Magnetic moments of LuY2Fe3Ge6 (Cmmm)

The starting structure is that of LuMnGe2 (Cmmm), with Mn replaced by Fe, and the Lu on one of its sites replaced by Y.

VASP relaxed the atoms and the lattice in PBE, with PBE PAW potentials (Fe_pv, Ge_d, Y_sv, Lu_3), a 520 eV cutoff, Gaussian smearing of 0.1 eV and 5×5×3 k-points along the computed cell's own vectors. The spins are collinear and spin–orbit coupling is left out, so no moment has an orbital part. An atom's moment is the part within a sphere round it, so the atoms' moments needn't add up to the cell's. In a test, such moments on V to Ni lay typically 0.2 to 0.4 μB from measured ordered moments. In a test, a search of spin orders like the one below ended with antiparallel spins for three in four known antiferromagnets, and with parallel ones for seven in eight ferromagnets.

Computing times, on virtual CPUs of a shared Intel Xeon server
Method | k-points | Work | Runs | Total CPU time
PBE (VASP) | 5×5×3 | 1 cell of 24 atoms, relaxed | 4 | 13 h
A total includes any relaxation, mostly from another method's geometry, and further runs for band edges, spin states, other properties or references, whose cells and meshes can differ.

The PBE formation energy is against the pure elements, each relaxed by the same method, and has no fitted corrections. In a test on known compounds, such values lay typically 0.05 eV per atom from measured enthalpies, and over 0.18 in one case of ten. It doesn't show whether the crystal is stable against other compounds.

The crystal is orthorhombic (Cmmm). Its 24-atom cell in extended XYZ format, in Å:
24
Lattice="2.7105 -9.2903 0 2.7105 9.2903 0 0 0 8.2007" pbc="T T T"
Fe 1.355 -4.645 6.122
Fe 1.355 4.645 6.122
Fe 1.355 -4.645 2.079
Fe 1.355 4.645 2.079
Fe 2.711 0 2.021
Fe 2.711 0 6.18
Ge 2.711 5.48 4.1
Ge 2.711 -5.48 4.1
Ge 2.711 -2.625 1.258
Ge 2.711 -2.625 6.943
Ge 2.711 2.625 1.258
Ge 2.711 2.625 6.943
Ge 1.344 0 0
Ge 4.077 0 0
Ge 1.359 0 4.1
Ge 4.062 0 4.1
Ge 2.711 5.347 0
Ge 2.711 -5.347 0
Y 2.711 7.525 2.074
Y 2.711 -7.525 6.127
Y 2.711 -7.525 2.074
Y 2.711 7.525 6.127
Lu 2.711 2.619 4.1
Lu 2.711 -2.619 4.1

Spin moments in μB, in the same order of atoms:
PBE: 1.79 1.79 1.79 1.79 1.45 1.45 −0.05 −0.05 −0.06 −0.06 −0.06 −0.06 −0.03 −0.03 0.01 0.01 −0.02 −0.02 −0.06 −0.06 −0.06 −0.06 −0.08 −0.08

Net spin moment of the 24-atom cell: PBE gives 8.96 μB
Formation energy: PBE gives −0.507 eV/atom
Volume: PBE gives 17.21 Å³ per atom

In PBE the state given has parallel spins, and no gap or one of under 0.1 eV. Its spins started with sizes of 3 μB on Fe. The crystal was first relaxed from a start with parallel spins, and two other patterns of signs were then tried at that geometry. The first state is the one given. The nearest other had antiparallel spins that don't cancel, with a net moment of 4.04 μB for this cell, and lay 10 meV per atom of Fe above it. So small a difference leaves the true order open. The relaxation kept the symmetry of the atoms and their starting spins. Any distortions of under 0.02 Å were then averaged out.